Crystal record: FeSnS3 (R3m)

This crystal was derived from MnSnS3 (R3m; itself made from Bi2Te3 by substitution) by replacing Mn by Fe.

Method
Structure relaxed by rev-vdW-DF2 in the program VASP. Also run on that structure: r2SCAN+rVV10 (VASP).

Computing times, on virtual CPUs of a shared server
Method | k-points | One run
rev-vdW-DF2 (VASP) | 13×13×13 | 2.8 min on 8 CPUs
r2SCAN+rVV10 (VASP) | 13×13×13 | 8.2 min on 8 CPUs
One run is the wall time to compute the 5-atom cell from scratch, at fixed geometry with those k-points, plus any analysis of its bands, orbitals and charges, which differs between methods.

A machine-learned potential finds that this structure, once disturbed, distorts and gains at least 9 meV per atom. The density of states is a broadened average over interpolated bands, and can be 20% or more from the value at the Fermi level itself. The formation energy's elemental references include the S8 molecule. Bulk FeSnS3 was computed with parallel spins. At its relaxed geometry under rev-vdW-DF2, one antiparallel start ends about 55 meV per magnetic atom lower, so the moment, gap and stability given are not the ground state's.

Structure
The crystal is trigonal (R3m). Its primitive cell in JSON:
{"lattice_angstrom": [[3.5281, 0.0, 0.0], [-1.7641, -3.0555, 0.0], [0.0, 2.037, -8.6713]], "species": ["S", "S", "S", "Fe", "Sn"], "fractional": [[0.7917, 0.5835, 0.3752], [0.9806, 0.9612, 0.9419], [0.2274, 0.4548, 0.6822], [0.601, 0.2019, 0.8029], [0.3993, 0.7985, 0.1978]]}

Properties
Property | Method and value
Formation energy (eV/atom) | rev-vdW-DF2 gives −0.415
Spin moment per atom (μB) | rev-vdW-DF2 gives 0.25, r2SCAN+rVV10 gives 0.30
Volume per atom (Å³) | rev-vdW-DF2 gives 18.70
Density of states at E_F (states/eV per atom) | rev-vdW-DF2 gives 0.84, r2SCAN+rVV10 gives 0.45

It has no band gap in rev-vdW-DF2, and the states at the Fermi level are mainly Fe d.